Relaxed structures: Ba2SnO4

In Ba2SnO4, every Ba atom was replaced by Ca or Pb. Each began in the structure of Ba2SnO4, and the atoms and the lattice relaxed within its symmetry.

Ba2SnO4 (I4/mmm), relaxed in mBEEF (VASP):
{"group": "I4/mmm", "cell": {"a": 4.175, "c": 13.324}, "sites": [["Ba", "4e", 0, 0, 0.3538], ["O", "4c", 0, 0.5, 0], ["O", "4e", 0, 0, 0.1555], ["Sn", "2a", 0, 0, 0]]}

Ca2SnO4 (I4/mmm), unstable to distortion according to a learned potential, relaxed in mBEEF (VASP):
{"group": "I4/mmm", "cell": {"a": 4.022, "c": 12.083}, "sites": [["Ca", "4e", 0, 0, 0.3535], ["O", "4c", 0, 0.5, 0], ["O", "4e", 0, 0, 0.1691], ["Sn", "2a", 0, 0, 0]]}

Pb2SnO4 (I4/mmm), unstable to distortion according to a learned potential, relaxed in HSE06 (VASP) (doubtful: two programs disagree under PBEsol):
{"group": "I4/mmm", "cell": {"a": 4.076, "c": 12.75}, "sites": [["O", "4c", 0, 0.5, 0], ["O", "4e", 0, 0, 0.1622], ["Pb", "4e", 0, 0, 0.3498], ["Sn", "2a", 0, 0, 0]]}

Pb2SnO4 (I4/mmm), unstable to distortion according to a learned potential, relaxed in PBEsol (VASP) (doubtful: two programs disagree under PBEsol):
{"group": "I4/mmm", "cell": {"a": 4.075, "c": 12.713}, "sites": [["O", "4c", 0, 0.5, 0], ["O", "4e", 0, 0, 0.1632], ["Pb", "4e", 0, 0, 0.3502], ["Sn", "2a", 0, 0, 0]]}

Pb2SnO4 (I4/mmm), unstable to distortion according to a learned potential, relaxed in r2SCAN (VASP) (doubtful: two programs disagree under PBEsol):
{"group": "I4/mmm", "cell": {"a": 4.077, "c": 12.804}, "sites": [["O", "4c", 0, 0.5, 0], ["O", "4e", 0, 0, 0.1621], ["Pb", "4e", 0, 0, 0.3495], ["Sn", "2a", 0, 0, 0]]}

Pb2SnO4 (I4/mmm), unstable to distortion according to a learned potential, relaxed in mBEEF (VASP):
{"group": "I4/mmm", "cell": {"a": 4.094, "c": 12.778}, "sites": [["O", "4c", 0, 0.5, 0], ["O", "4e", 0, 0, 0.1623], ["Pb", "4e", 0, 0, 0.3494], ["Sn", "2a", 0, 0, 0]]}

Pb2SnO4 (I4/mmm), held on the lattice of Ba2SnO4, relaxed in HSE06 (VASP):
{"group": "I4/mmm", "cell": {"a": 4.155, "c": 13.259}, "sites": [["O", "4c", 0, 0.5, 0], ["O", "4e", 0, 0, 0.1579], ["Pb", "4e", 0, 0, 0.3514], ["Sn", "2a", 0, 0, 0]]}

Pb2SnO4 (I4/mmm), held on the lattice of Ba2SnO4, relaxed in PBEsol (VASP):
{"group": "I4/mmm", "cell": {"a": 4.153, "c": 13.162}, "sites": [["O", "4c", 0, 0.5, 0], ["O", "4e", 0, 0, 0.16], ["Pb", "4e", 0, 0, 0.3506], ["Sn", "2a", 0, 0, 0]]}

Pb2SnO4 (I4/mmm), held on the lattice of Ba2SnO4, relaxed in r2SCAN (VASP):
{"group": "I4/mmm", "cell": {"a": 4.161, "c": 13.317}, "sites": [["O", "4c", 0, 0.5, 0], ["O", "4e", 0, 0, 0.1581], ["Pb", "4e", 0, 0, 0.3508], ["Sn", "2a", 0, 0, 0]]}

Pb2SnO4 (I4/mmm), held on the lattice of Ba2SnO4, relaxed in mBEEF (VASP):
{"group": "I4/mmm", "cell": {"a": 4.176, "c": 13.323}, "sites": [["O", "4c", 0, 0.5, 0], ["O", "4e", 0, 0, 0.1578], ["Pb", "4e", 0, 0, 0.3512], ["Sn", "2a", 0, 0, 0]]}
